Relaxed structures: KLaTe2

A uniaxial stress strained KLaTe2 along [1-100]. Positive strain is tensile. The atoms and the rest of the lattice relaxed, so that the only stress is the imposed one.

KLaTe2 (R-3m), +1% uniaxial strain along [1-100], relaxed in PBE (VASP):
{"group": "C2/m", "cell": {"a": 8.26, "b": 4.711, "c": 8.633, "beta": 108.34}, "sites": [["K", "2d", 0, 0.5, 0.5], ["La", "2a", 0, 0, 0], ["Te", "4i", 0.2386, 0.5, 0.2153]]}

KLaTe2 (R-3m), +2% uniaxial strain along [1-100], relaxed in PBE (VASP):
{"group": "C2/m", "cell": {"a": 8.342, "b": 4.7, "c": 8.606, "beta": 108.36}, "sites": [["K", "2d", 0, 0.5, 0.5], ["La", "2a", 0, 0, 0], ["Te", "4i", 0.2386, 0.5, 0.2149]]}

KLaTe2 (R-3m), +3% uniaxial strain along [1-100], relaxed in PBE (VASP):
{"group": "C2/m", "cell": {"a": 8.424, "b": 4.691, "c": 8.58, "beta": 108.42}, "sites": [["K", "2d", 0, 0.5, 0.5], ["La", "2a", 0, 0, 0], ["Te", "4i", 0.2386, 0.5, 0.2144]]}

KLaTe2 (R-3m), +3% uniaxial strain along [1-100], other dimensions held, relaxed in PBE (VASP):
{"group": "C2/m", "cell": {"a": 8.424, "b": 4.722, "c": 8.689, "beta": 108.86}, "sites": [["K", "2d", 0, 0.5, 0.5], ["La", "2a", 0, 0, 0], ["Te", "4i", 0.2393, 0.5, 0.2126]]}
